Relaxed structures: Mo4Re

Biaxial strain was applied to Mo4Re in the (001) plane. Positive strain is tensile. Indices refer to the conventional cell of the ordered crystal (C2/m). On the cubic axes of the simpler crystal in which Mo and Re aren't told apart, (001) is of the type {433}. The atoms and the rest of the lattice relaxed, so that the only stress is the imposed one.

Mo4Re (C2/m), -1% biaxial strain in the (001) plane, relaxed in PBEsol (VASP):
{"group": "C2/m", "cell": {"a": 12.724, "b": 4.365, "c": 2.734, "beta": 97.93}, "sites": [["Mo", "4i", 0.0993, 0, 0.4072], ["Mo", "4i", 0.2001, 0.5, 0.8034], ["Re", "2b", 0, 0.5, 0]]}

Mo4Re (C2/m), -0.5% biaxial strain in the (001) plane, relaxed in PBEsol (VASP):
{"group": "C2/m", "cell": {"a": 12.789, "b": 4.387, "c": 2.721, "beta": 97.99}, "sites": [["Mo", "4i", 0.0992, 0, 0.4068], ["Mo", "4i", 0.2001, 0.5, 0.8035], ["Re", "2b", 0, 0.5, 0]]}

Mo4Re (C2/m), +0.5% biaxial strain in the (001) plane, relaxed in PBEsol (VASP):
{"group": "C2/m", "cell": {"a": 12.917, "b": 4.431, "c": 2.694, "beta": 98.11}, "sites": [["Mo", "4i", 0.0991, 0, 0.4063], ["Mo", "4i", 0.1999, 0.5, 0.8038], ["Re", "2b", 0, 0.5, 0]]}

Mo4Re (C2/m), +1% biaxial strain in the (001) plane, relaxed in PBEsol (VASP):
{"group": "C2/m", "cell": {"a": 12.982, "b": 4.453, "c": 2.681, "beta": 98.16}, "sites": [["Mo", "4i", 0.0991, 0, 0.406], ["Mo", "4i", 0.1998, 0.5, 0.8039], ["Re", "2b", 0, 0.5, 0]]}

Mo4Re (C2/m), +1% biaxial strain in the (001) plane, other dimensions held, relaxed in PBEsol (VASP):
{"group": "C2/m", "cell": {"a": 12.982, "b": 4.453, "c": 2.708, "beta": 98.12}, "sites": [["Mo", "4i", 0.099, 0, 0.406], ["Mo", "4i", 0.1998, 0.5, 0.8039], ["Re", "2b", 0, 0.5, 0]]}
